Trigonal Gd3PtAg3 from first principles

The starting structure is that of Tm3Pt4 (R-3), with Tm replaced by Gd, and the Pt on one of its sites replaced by Ag.

VASP relaxed the atoms and the lattice in PBE+U, with PBE PAW potentials (Ag, Gd, Pt), a 520 eV cutoff, Gaussian smearing of 0.1 eV, U = 6 eV on Gd f and 5×5×5 k-points along the computed cell's own vectors. The spins are collinear and spin–orbit coupling is left out, so no moment has an orbital part. An atom's moment is the part within a sphere round it, so the atoms' moments needn't add up to the cell's. In a test, a search of spin orders like the one below ended with antiparallel spins for three in four known antiferromagnets, and with parallel ones for seven in eight ferromagnets.

Computing times, on virtual CPUs of a shared server
Method | k-points | Work | Runs | Total CPU time
PBE+U (VASP) | 5×5×5 | 1 cell of 14 atoms, relaxed | 5 | 89 h
A total includes any relaxation, mostly from another method's geometry, and further runs for band edges, spin states, other properties or references, whose cells and meshes can differ.

The PBE+U formation energy is against the pure elements, each relaxed by the same method, and has no fitted corrections. In a test on known compounds, such values lay typically 0.05 eV per atom from measured enthalpies, and over 0.18 in one case of ten. It doesn't show whether the crystal is stable against other compounds.

Net spin moment of the 14-atom cell: PBE+U gives 44.21 μB
Formation energy: PBE+U gives −0.509 eV/atom
Volume: PBE+U gives 23.77 Å³ per atom

In PBE+U the state given has parallel spins, and no gap or one of under 0.1 eV. Its spins started with sizes of 7 μB on Gd. The crystal was first relaxed from a start with parallel spins, and two other patterns of signs were then tried at that geometry. The first state is the one given. The nearest other had antiparallel spins that cancel, and lay 5 meV per atom of Gd above it. So small a difference leaves the true order open. The relaxation kept the symmetry of the atoms and their starting spins. Any distortions of under 0.02 Å were then averaged out.

The crystal is trigonal (R-3). Its 14-atom cell in POSCAR format:
Gd3PtAg3
1.0
6.9574 4.0169 1.9845
-6.9574 4.0169 1.9845
0 -8.0337 1.9845
Ag Gd Pt
6 6 2
Direct
0.0535 0.2209 0.5642
0.5642 0.0535 0.2209
0.2209 0.5642 0.0535
0.9465 0.7791 0.4358
0.4358 0.9465 0.7791
0.7791 0.4358 0.9465
0.0395 0.3936 0.2827
0.2827 0.0395 0.3936
0.3936 0.2827 0.0395
0.9605 0.6064 0.7173
0.7173 0.9605 0.6064
0.6064 0.7173 0.9605
0 0 0
0.5 0.5 0.5

Spin moments in μB, in the same order of atoms:
PBE+U: 0.01 0.01 0.01 0.01 0.01 0.01 6.96 6.96 6.96 6.96 6.96 6.96 −0.04 −0.05